Relaxed structures: MgS

One point defect at a time was put into MgS: S vacancy (site 2 of 4); Mg vacancy (site 1 of 4); Mg vacancy (site 2 of 4). The perfect cell has 48 atoms. Its lattice was held, and the atoms relaxed.

A neutral S vacancy (site 2 of 4) in MgS (P63mc), 48-atom cell, relaxed in PBEsol:
{"group": "P31m", "cell": {"a": 6.933, "c": 26.021}, "sites": [["Mg", "1a", 0, 0, 0.1137], ["Mg", "1a", 0, 0, 0.3743], ["Mg", "1a", 0, 0, 0.7521], ["Mg", "2b", "1/3", "2/3", 0.1247], ["Mg", "2b", "1/3", "2/3", 0.3728], ["Mg", "2b", "1/3", "2/3", 0.7514], ["Mg", "3c", 0, 0.3091, 0.0043], ["Mg", "3c", 0, 0.3339, 0.4996], ["Mg", "3c", 0, 0.6645, 0.878], ["Mg", "3c", 0, 0.6671, 0.626], ["Mg", "3c", 0, 0.6699, 0.2469], ["S", "1a", 0, 0, 0.2801], ["S", "1a", 0, 0, 0.6576], ["S", "2b", "1/3", "2/3", 0.0307], ["S", "2b", "1/3", "2/3", 0.2779], ["S", "2b", "1/3", "2/3", 0.6571], ["S", "3c", 0, 0.3295, 0.9097], ["S", "3c", 0, 0.3344, 0.405], ["S", "3c", 0, 0.6658, 0.7834], ["S", "3c", 0, 0.6672, 0.5314], ["S", "3c", 0, 0.6742, 0.1525]]}

A neutral Mg vacancy (site 1 of 4) in MgS (P63mc), 48-atom cell, spin-polarized, relaxed in PBEsol:
{"group": "P31m", "cell": {"a": 6.933, "c": 26.021}, "sites": [["Mg", "1a", 0, 0, 0.6254], ["Mg", "1a", 0, 0, 0.8757], ["Mg", "2b", "1/3", "2/3", 0.2469], ["Mg", "2b", "1/3", "2/3", 0.6256], ["Mg", "2b", "1/3", "2/3", 0.8754], ["Mg", "3c", 0, 0.3304, 0.1265], ["Mg", "3c", 0, 0.3314, 0.3743], ["Mg", "3c", 0, 0.3332, 0.7501], ["Mg", "3c", 0, 0.6659, 0.0009], ["Mg", "3c", 0, 0.6663, 0.5001], ["S", "1a", 0, 0, 0.1577], ["S", "1a", 0, 0, 0.5312], ["S", "1a", 0, 0, 0.7814], ["S", "2b", "1/3", "2/3", 0.154], ["S", "2b", "1/3", "2/3", 0.5314], ["S", "2b", "1/3", "2/3", 0.7812], ["S", "3c", 0, 0.3318, 0.0318], ["S", "3c", 0, 0.3332, 0.6562], ["S", "3c", 0, 0.3419, 0.2804], ["S", "3c", 0, 0.666, 0.4059], ["S", "3c", 0, 0.6663, 0.9066]]}

A neutral Mg vacancy (site 2 of 4) in MgS (P63mc), 48-atom cell, spin-polarized, relaxed in PBEsol:
{"group": "P31m", "cell": {"a": 6.933, "c": 26.021}, "sites": [["Mg", "1a", 0, 0, 0.2501], ["Mg", "1a", 0, 0, 0.6253], ["Mg", "2b", "1/3", "2/3", 0.2502], ["Mg", "2b", "1/3", "2/3", 0.6262], ["Mg", "2b", "1/3", "2/3", 0.8716], ["Mg", "3c", 0, 0.3298, 0.7503], ["Mg", "3c", 0, 0.3332, 0.3754], ["Mg", "3c", 0, 0.3336, 0.1257], ["Mg", "3c", 0, 0.6662, 0.5006], ["Mg", "3c", 0, 0.6681, 0], ["S", "1a", 0, 0, 0.1561], ["S", "1a", 0, 0, 0.5311], ["S", "1a", 0, 0, 0.7817], ["S", "2b", "1/3", "2/3", 0.1563], ["S", "2b", "1/3", "2/3", 0.5319], ["S", "2b", "1/3", "2/3", 0.7786], ["S", "3c", 0, 0.332, 0.656], ["S", "3c", 0, 0.3332, 0.2812], ["S", "3c", 0, 0.3336, 0.0315], ["S", "3c", 0, 0.6546, 0.9062], ["S", "3c", 0, 0.6665, 0.4064]]}
